Computed properties of Pb3TiZr2O9 (Cmmm)

This crystal was derived from Pb3HfZr2O9 (Cmmm; itself made from PbZrO3 by substitution) by replacing Hf by Ti.

Method
The geometry is from r2SCAN (VASP, 520 eV cutoff) under symmetry constraints. Values from PBEsol (VASP) and the machine-learned potential MACE-MPA-0 follow a separate relaxation.

Computing times, on virtual CPUs of a shared server
Method | k-points | One run
r2SCAN (VASP) | 5×5×7 | not given
r2SCAN (GPAW) | 5×5×7 | 90 min on 8 CPUs
PBEsol (VASP) | 5×5×7 | not given
LAK (VASP) | 5×5×7 | not given
MACE-MPA-0 | n/a | under 1 s on 1 CPU
One run is the wall time to compute the 15-atom cell from scratch, at fixed geometry with those k-points, plus any analysis of its bands, orbitals and charges, which differs between methods.

A machine-learned potential finds that this structure, once disturbed, distorts and gains at least 30 meV per atom. Spin-orbit coupling is left out of the properties listed below, though the crystal holds Pb.

Structure
data_Pb3TiZr2O9
_symmetry_space_group_name_H-M 'Cmmm'
_symmetry_Int_Tables_number 65
_cell_length_a 5.801
_cell_length_b 17.487
_cell_length_c 4.073
_cell_angle_alpha 90
_cell_angle_beta 90
_cell_angle_gamma 90
loop_
_atom_site_label
_atom_site_fract_x
_atom_site_fract_y
_atom_site_fract_z
O1 0 0.3497 0.5
O2 0.2338 0.0799 0
O3 0.25 0.25 0
O4 0 0 0.5
Zr1 0 0.3315 0
Ti1 0 0 0
Pb1 0 0.146 0.5
Pb2 0 0.5 0.5

Zr has 6 O at 2.03 to 2.19 Å.

Stability
At 0 K, MACE-MPA-0 finds it unstable, with imaginary vibration at the zone centre (down to 137i cm⁻¹).

Properties
Band gap (eV): r2SCAN gives 2.97, PBEsol gives 2.49
Formation energy (eV/atom): r2SCAN gives −2.673, PBEsol gives −2.493, MACE-MPA-0 gives −2.516
Volume per atom (Å³): r2SCAN gives 13.77, PBEsol gives 13.58, MACE-MPA-0 gives 14.25
Harmonic-mean electron mass (m_e): PBEsol gives 0.527

In r2SCAN the gap is direct; the valence edge is mainly O p and Pb s; the conduction edge is mainly Ti d.